Computed properties of Ta2NbVC2N2 (P3m1)

This crystal was derived from TaNbCN (P3m1; itself made from NbN by substitution) by making a 1 + 1 superlattice of Nb and V (0001) planes.

VASP relaxed the cell in r2SCAN, with PBE PAW potentials (C, N, V_sv, Nb_sv, Ta_pv), a 520 eV cutoff, Gaussian smearing of 0.1 eV. A copy was also relaxed with PBEsol (Quantum ESPRESSO), the machine-learned potential MACE-MPA-0 and PBE (VASP).

Computing times, on virtual CPUs of a shared server
Method | k-points | One run
r2SCAN (VASP) | 16×16×4 | not given
r2SCAN (GPAW) | 16×16×4 | not given
PBEsol (Quantum ESPRESSO) | 16×16×4 | 1.9 min on 6 CPUs
PBE (VASP) | 16×16×4 | not given
r2SCAN (Quantum ESPRESSO) | 16×16×4 | 9.5 min on 12 CPUs
MACE-MPA-0 | n/a | under 1 s on 1 CPU
One run is the wall time to compute the 8-atom cell from scratch, at fixed geometry with those k-points, plus any analysis of its bands, orbitals and charges, which differs between methods.

The density of states is a broadened average over interpolated bands, and can be 20% or more from the value at the Fermi level itself. The formation energy's elemental references include diamond-cubic C.

The crystal is trigonal (P3m1). Its primitive cell in fractional coordinates:
a, b, c = 2.957, 2.957, 11.24 Å; α, β, γ = 90°, 90°, 120°
C 0.3333 0.6667 0.2602
C 0.3333 0.6667 0.7462
N 0.3333 0.6667 0.0039
N 0.3333 0.6667 0.4917
V 0.6667 0.3333 0.3731
Nb 0.6667 0.3333 0.873
Ta 0.6667 0.3333 0.1322
Ta 0.6667 0.3333 0.6196

At 0 K, MACE-MPA-0 finds no imaginary vibration in a supercell of 32 atoms.

Property | Method and value
Formation energy (eV/atom) | r2SCAN gives −0.801, PBEsol gives −0.789, MACE-MPA-0 gives −0.592, PBE gives −0.677
Volume per atom (Å³) | r2SCAN gives 10.64, PBEsol gives 10.42, MACE-MPA-0 gives 10.78, PBE gives 10.73
Bulk modulus (GPa) | MACE-MPA-0 gives 289
Density of states within 0.4 eV of E_F (states/eV per atom) | r2SCAN gives 0.53, PBEsol gives 0.54, PBE gives 0.56

It has no band gap in r2SCAN, and the states at the Fermi level are mainly V d and Ta d.